Relaxed structures: WSSe

In WSSe, one Se atom in 12 (site 2 of 4) was replaced by Cl, As or Sb. All runs used one cell of 36 atoms, in which the atoms and the lattice relaxed.

Cl substituting for Se (site 2 of 4) in WSSe (P3m1), 1 in 12, relaxed in PBE+D3(BJ):
{"group": "P31m", "cell": {"a": 5.557, "c": 24.868}, "sites": [["Cl", "1a", 0, 0, 0.9383], ["S", "1a", 0, 0, 0.812], ["S", "2b", "1/3", "2/3", 0.8105], ["S", "3c", 0, 0.3329, 0.0595], ["S", "3c", 0, 0.3332, 0.6945], ["S", "3c", 0, 0.3334, 0.1848], ["Se", "1a", 0, 0, 0.3038], ["Se", "1a", 0, 0, 0.4415], ["Se", "2b", "1/3", "2/3", 0.3038], ["Se", "2b", "1/3", "2/3", 0.4415], ["Se", "2b", "1/3", "2/3", 0.9434], ["Se", "3c", 0, 0.3334, 0.5631], ["W", "1a", 0, 0, 0.1222], ["W", "1a", 0, 0, 0.6324], ["W", "2b", "1/3", "2/3", 0.1221], ["W", "2b", "1/3", "2/3", 0.6324], ["W", "3c", 0, 0.3332, 0.3727], ["W", "3c", 0, 0.3392, 0.8729]]}

As substituting for Se (site 2 of 4) in WSSe (P3m1), 1 in 12, spin-polarized, relaxed in PBE+D3(BJ):
{"group": "P31m", "cell": {"a": 5.576, "c": 24.756}, "sites": [["As", "1a", 0, 0, 0.0569], ["S", "1a", 0, 0, 0.1893], ["S", "2b", "1/3", "2/3", 0.1892], ["S", "3c", 0, 0.6663, 0.8161], ["S", "3c", 0, 0.6667, 0.3045], ["S", "3c", 0, 0.6678, 0.9415], ["Se", "1a", 0, 0, 0.5583], ["Se", "1a", 0, 0, 0.6963], ["Se", "2b", "1/3", "2/3", 0.0585], ["Se", "2b", "1/3", "2/3", 0.5584], ["Se", "2b", "1/3", "2/3", 0.6963], ["Se", "3c", 0, 0.6666, 0.4359], ["W", "1a", 0, 0, 0.3665], ["W", "1a", 0, 0, 0.8786], ["W", "2b", "1/3", "2/3", 0.3665], ["W", "2b", "1/3", "2/3", 0.8788], ["W", "3c", 0, 0.6667, 0.6273], ["W", "3c", 0, 0.6685, 0.1276]]}

Sb substituting for Se (site 2 of 4) in WSSe (P3m1), 1 in 12, spin-polarized, relaxed in PBE+D3(BJ):
{"group": "P31m", "cell": {"a": 5.568, "c": 25.12}, "sites": [["S", "1a", 0, 0, 0.807], ["S", "2b", "1/3", "2/3", 0.8064], ["S", "3c", 0, 0.333, 0.1876], ["S", "3c", 0, 0.3333, 0.6923], ["S", "3c", 0, 0.3343, 0.0638], ["Sb", "1a", 0, 0, 0.9504], ["Se", "1a", 0, 0, 0.3059], ["Se", "1a", 0, 0, 0.4419], ["Se", "2b", "1/3", "2/3", 0.3058], ["Se", "2b", "1/3", "2/3", 0.4419], ["Se", "2b", "1/3", "2/3", 0.9365], ["Se", "3c", 0, 0.3334, 0.5626], ["W", "1a", 0, 0, 0.1255], ["W", "1a", 0, 0, 0.631], ["W", "2b", "1/3", "2/3", 0.1258], ["W", "2b", "1/3", "2/3", 0.6311], ["W", "3c", 0, 0.3321, 0.8675], ["W", "3c", 0, 0.3333, 0.3739]]}
